NbMoTe3 (P21/m)

NbMoTe3 was modelled from NbMoSe3 (P21/m) by replacing Se by Te.

The geometry is from PBE (GPAW, 500 eV cutoff) under symmetry constraints. Values from the machine-learned potential PET-MAD-S 1.6 follow a separate relaxation.

Computing times, on virtual CPUs of a shared server
Method | k-points | One run
PBE (GPAW) | 5×9×3 | 3.3 min on 2 CPUs
PET-MAD-S 1.6 | n/a | under 1 s on 1 CPU
One run is the wall time to compute the 10-atom cell from scratch, at fixed geometry with those k-points, plus any analysis of its bands, orbitals and charges, which differs between methods.

The density of states is a broadened average over interpolated bands, and can be 20% or more from the value at the Fermi level itself.

The crystal is monoclinic, P21/m (No. 11), with a = 7.061 Å, b = 3.609 Å, c = 9.754 Å, β = 105.4°. Its sites are Te 2e (0.024, 1/4, 0.837), 2e (0.486, 1/4, 0.210), 2e (0.272, 1/4, 0.487); Nb 2e (0.677, 1/4, 0.001); Mo 2e (0.109, 3/4, 0.628).

Property | Method and value
Formation energy (eV/atom) | PBE gives −0.269, PET-MAD-S 1.6 gives −0.328
Volume per atom (Å³) | PBE gives 23.96, PET-MAD-S 1.6 gives 24.57
Bulk modulus (GPa) | PET-MAD-S 1.6 gives 59
Density of states at E_F (states/eV per atom) | PBE gives 0.55

It has no band gap in PBE, and the states at the Fermi level are mainly Mo d and Nb d. Local-orbital PBE in the program CP2K has no result, as its relaxation didn't settle in 14 steps. SCAN in the program VASP has no result, as its relaxation didn't settle in 14 steps.

At 0 K, PET-MAD-S 1.6 finds it unstable, with imaginary vibration in a supercell of 80 atoms (down to 84i cm⁻¹).